Crystal record: Co3PtPd2 (P3m1)

The starting structure is that of Pd (Fm-3m), with 1/2 of the Pd replaced by Co and 1/6 of the Pd replaced by Pt in one ordered arrangement.

Method
Structure relaxed by r2SCAN in our DFT code. Relaxed separately: PBEsol (our DFT code), the machine-learned potential MACE-MPA-0 and the hybrid HSE06 (our DFT code).

Computing times, on virtual CPUs of a shared AMD EPYC server
Method | k-points | One run
r2SCAN (our DFT code) | 16×16×3 | 1.7 min on 2 CPUs
r2SCAN (VASP) | 16×16×3 | not given
PBEsol (our DFT code) | 16×16×3 | 90 s on 1 CPU
r2SCAN+rVV10 (our DFT code) | 16×16×3 | 1.8 min on 1 CPU
HSE06 (our DFT code) | 15×15×3 | 1.9 min on 16 CPUs
MACE-MPA-0 | n/a | under 1 s on 1 CPU
PBEsol+DMFT (w2dynamics) | 14×14×4 | not given
One run is the wall time to compute the 6-atom cell from scratch, at fixed geometry with those k-points, plus any analysis of its bands, orbitals and charges, which differs between methods. DMFT's k-points and times are for primitive cells, which can have fewer atoms, and one run covers its bands and all the iterations of its loop.

HSE06 tends to make a metal's bands too wide and its moments too large, so a GGA is often nearer to measurement. The density of states is a broadened average over interpolated bands, and can be 20% or more from the value at the Fermi level itself. Bulk Co3PtPd2 was computed with parallel spins. At its relaxed geometry under PBEsol, the lower of two antiparallel starts ends within 15 meV per magnetic atom, so the true order is left open. A review of the runs doubts the density of states from HSE06 (our DFT code), as the run may have ended in a false, metastable or unconverged electronic or spin state.

Properties
Method | Bulk modulus (GPa) | Density of states within 0.4 eV of E_F (states/eV per atom) | Shear modulus (GPa)
r2SCAN | n/a | 0.92 | n/a
PBEsol | 229 | 1.09 | 104
MACE-MPA-0 | 196 | n/a | 85
HSE06 | n/a | 0.47 | n/a

Stability
At 0 K, PBEsol finds no imaginary vibration at the zone centre.

Structure
The crystal is trigonal (P3m1). Its primitive cell in POSCAR format:
Co3PtPd2
1.0
2.6729 0 0
-1.3365 2.3148 0
0 0 12.7854
Co Pd Pt
3 2 1
Direct
0.3333 0.6667 0.176
0.6667 0.3333 0.3218
0.6667 0.3333 0.8364
0 0 0.4874
0.3333 0.6667 0.6734
0 0 0.005